Magnetic moments of DyNi4P2 (P42/mnm)

The starting structure is Materials Project mp-866032.

VASP relaxed the atoms and the lattice in PBE, with PBE PAW potentials (P, Ni_pv, Dy_3), a 520 eV cutoff, Gaussian smearing of 0.1 eV and 4×4×7 k-points along the computed cell's own vectors. The spins are collinear and spin–orbit coupling is left out, so no moment has an orbital part. An atom's moment is the part within a sphere round it, so the atoms' moments needn't add up to the cell's.

Computing times, on virtual CPUs of a shared Intel Xeon server
Method | k-points | Work | Runs | Total CPU time
PBE (VASP) | 4×4×7 | 1 cell of 14 atoms, relaxed | 5 | 3.6 h
A total includes any relaxation, mostly from another method's geometry, and further runs for band edges, spin states, other properties or references, whose cells and meshes can differ.

The 4f electrons of Dy are frozen in the core, as in Dy³⁺, so no computed moment includes theirs. By Hund's rules the free ion has 10 μB, from spin and orbit together, and a crystal's field can lower that. The PBE formation energy is against the pure elements, each relaxed by the same method, and has no fitted corrections. In a test on known compounds, such values lay typically 0.05 eV per atom from measured enthalpies, and over 0.18 in one case of ten. It doesn't show whether the crystal is stable against other compounds.

Net spin moment of the 14-atom cell, without the 4f electrons of Dy: PBE gives 0.00 μB
Formation energy: PBE gives −0.842 eV/atom
Volume: PBE gives 12.90 Å³ per atom

In PBE the state given has no atom with a moment of 0.1 μB or more, and no gap or one of under 0.1 eV. Its spins started with sizes of 1.5 μB on Ni. The crystal was first relaxed from a start with parallel spins, and two other patterns of signs were then tried at that geometry. Both ended with much the same moments as the first. An order that wasn't tried may lie lower. The relaxation kept the symmetry of the atoms and their starting spins. Any distortions of under 0.02 Å were then averaged out.

The crystal is tetragonal (P42/mnm). Its 14-atom cell in extended XYZ format, in Å:
14
Lattice="7.074 0 0 0 7.074 0 0 0 3.6085" pbc="T T T"
P 1.976 5.098 0
P 5.098 1.976 0
P 5.513 5.513 1.804
P 1.561 1.561 1.804
Ni 5.916 4.132 0
Ni 4.132 5.916 0
Ni 2.942 1.158 0
Ni 1.158 2.942 0
Ni 0.595 4.695 1.804
Ni 2.379 6.479 1.804
Ni 4.695 0.595 1.804
Ni 6.479 2.379 1.804
Dy 0 0 0
Dy 3.537 3.537 1.804

Spin moments in μB, without the 4f electrons of Dy, in the same order of atoms:
PBE: 0.00 0.00 0.00 0.00 0.00 0.00 0.00 0.00 0.00 0.00 0.00 0.00 0.00 0.00